Relaxed structures: HfNb2CN2

Films of HfNb2CN2 with (110) faces were cut to different thicknesses. Each has the bulk's composition, and bare surfaces. The in-plane lattice was held at the bulk's, and all atoms relaxed.

HfNb2CN2 (I4mm), relaxed in r2SCAN:
{"group": "I4mm", "cell": {"a": 3.151, "c": 13.649}, "sites": [["C", "2a", 0, 0, 0.0029], ["Hf", "2a", 0, 0, 0.163], ["N", "2a", 0, 0, 0.3291], ["N", "2a", 0, 0, 0.6689], ["Nb", "2a", 0, 0, 0.4918], ["Nb", "2a", 0, 0, 0.8443]]}

HfNb2CN2 (I4mm), relaxed in PBEsol:
{"group": "I4mm", "cell": {"a": 3.135, "c": 13.494}, "sites": [["C", "2a", 0, 0, 0.0019], ["Hf", "2a", 0, 0, 0.1635], ["N", "2a", 0, 0, 0.3303], ["N", "2a", 0, 0, 0.6683], ["Nb", "2a", 0, 0, 0.4934], ["Nb", "2a", 0, 0, 0.8425]]}

The (110) surface of HfNb2CN2 (I4mm), 4.4 Å film, relaxed in r2SCAN:
12
Lattice="4.4567 0 0 -2.2284 6.8242 0 0 0 15.2174" pbc="T T F"
C 2.228 0.017 6.3
N 2.228 4.509 6.386
Hf 2.228 2.235 6.513
N 0 2.295 6.632
Nb 2.228 6.732 6.645
Nb 0 4.684 6.663
N 2.228 2.295 8.586
Nb 2.228 4.684 8.554
Nb 0 6.732 8.573
Hf 0 2.235 8.704
N 0 4.509 8.831
C 0 0.017 8.918

The (110) surface of HfNb2CN2 (I4mm), 4.4 Å film, relaxed in PBEsol:
12
Lattice="4.4341 0 0 -2.2171 6.7472 0 0 0 15.2174" pbc="T T F"
C 2.217 0.009 6.332
N 2.217 4.472 6.415
Hf 2.217 2.216 6.514
N 0 2.265 6.616
Nb 2.217 6.675 6.64
Nb 0 4.604 6.659
N 2.217 2.265 8.601
Nb 2.217 4.604 8.558
Nb 0 6.675 8.577
Hf 0 2.216 8.703
N 0 4.472 8.802
C 0 0.009 8.885

The (110) surface of HfNb2CN2 (I4mm), 6.7 Å film, relaxed in r2SCAN:
18
Lattice="4.4567 0 0 -2.2284 6.8242 0 0 0 17.4348" pbc="T T F"
C 2.228 0.001 6.336
N 2.228 4.518 6.443
N 0 2.322 6.471
Hf 2.228 2.239 6.575
Nb 2.228 6.735 6.643
Nb 0 4.688 6.676
C 0 0.047 8.717
Hf 0 2.228 8.717
N 2.228 2.288 8.717
N 0 4.466 8.717
Nb 2.228 4.682 8.717
Nb 0 6.703 8.717
Nb 0 4.688 10.759
Nb 2.228 6.735 10.792
Hf 2.228 2.239 10.86
N 0 2.322 10.964
N 2.228 4.518 10.992
C 2.228 0.001 11.099

The (110) surface of HfNb2CN2 (I4mm), 6.7 Å film, relaxed in PBEsol:
18
Lattice="4.4341 0 0 -2.2171 6.7472 0 0 0 17.4348" pbc="T T F"
N 2.217 4.48 6.448
C 0 6.739 6.363
N 0 2.284 6.461
Hf 2.217 2.22 6.586
Nb 0 4.604 6.684
Nb 2.217 6.678 6.651
C 0 0.033 8.717
Hf 0 2.217 8.717
N 2.217 2.257 8.717
N 0 4.45 8.717
Nb 2.217 4.604 8.717
Nb 0 6.648 8.717
Hf 2.217 2.22 10.849
Nb 0 4.604 10.751
Nb 2.217 6.678 10.784
N 0 2.284 10.974
N 2.217 4.48 10.987
C 0 6.739 11.072

The (110) surface of HfNb2CN2 (I4mm), 8.9 Å film, relaxed in r2SCAN:
24
Lattice="4.4567 0 0 -2.2284 6.8242 0 0 0 19.6523" pbc="T T F"
C 2.228 0.017 6.323
N 2.228 4.504 6.359
Hf 2.228 2.246 6.538
N 0 2.307 6.516
Nb 0 4.685 6.65
Nb 2.228 6.719 6.612
Nb 2.228 4.684 8.589
C 0 0.044 8.709
Hf 0 2.257 8.724
N 2.228 2.299 8.656
Nb 0 6.696 8.709
N 0 4.488 8.794
C 2.228 0.044 10.943
Hf 2.228 2.257 10.928
N 2.228 4.488 10.858
Nb 2.228 6.696 10.943
N 0 2.299 10.997
Nb 0 4.684 11.063
Nb 2.228 4.685 13.002
Nb 0 6.719 13.04
Hf 0 2.246 13.114
N 2.228 2.307 13.136
C 0 0.017 13.329
N 0 4.504 13.293

The (110) surface of HfNb2CN2 (I4mm), 8.9 Å film, relaxed in PBEsol:
24
Lattice="4.4341 0 0 -2.2171 6.7472 0 0 0 19.6523" pbc="T T F"
C 2.217 0.001 6.366
N 2.217 4.48 6.388
N 0 2.273 6.502
Hf 2.217 2.229 6.558
Nb 2.217 6.67 6.623
Nb 0 4.597 6.665
Nb 2.217 4.602 8.62
C 0 0.025 8.71
Hf 0 2.233 8.731
N 2.217 2.263 8.669
Nb 0 6.648 8.725
N 0 4.462 8.786
C 2.217 0.025 10.942
Hf 2.217 2.233 10.921
N 2.217 4.462 10.866
Nb 2.217 6.648 10.928
N 0 2.263 10.984
Nb 0 4.602 11.032
Nb 2.217 4.597 12.987
Nb 0 6.67 13.029
Hf 0 2.229 13.095
N 2.217 2.273 13.15
C 0 0.001 13.286
N 0 4.48 13.264
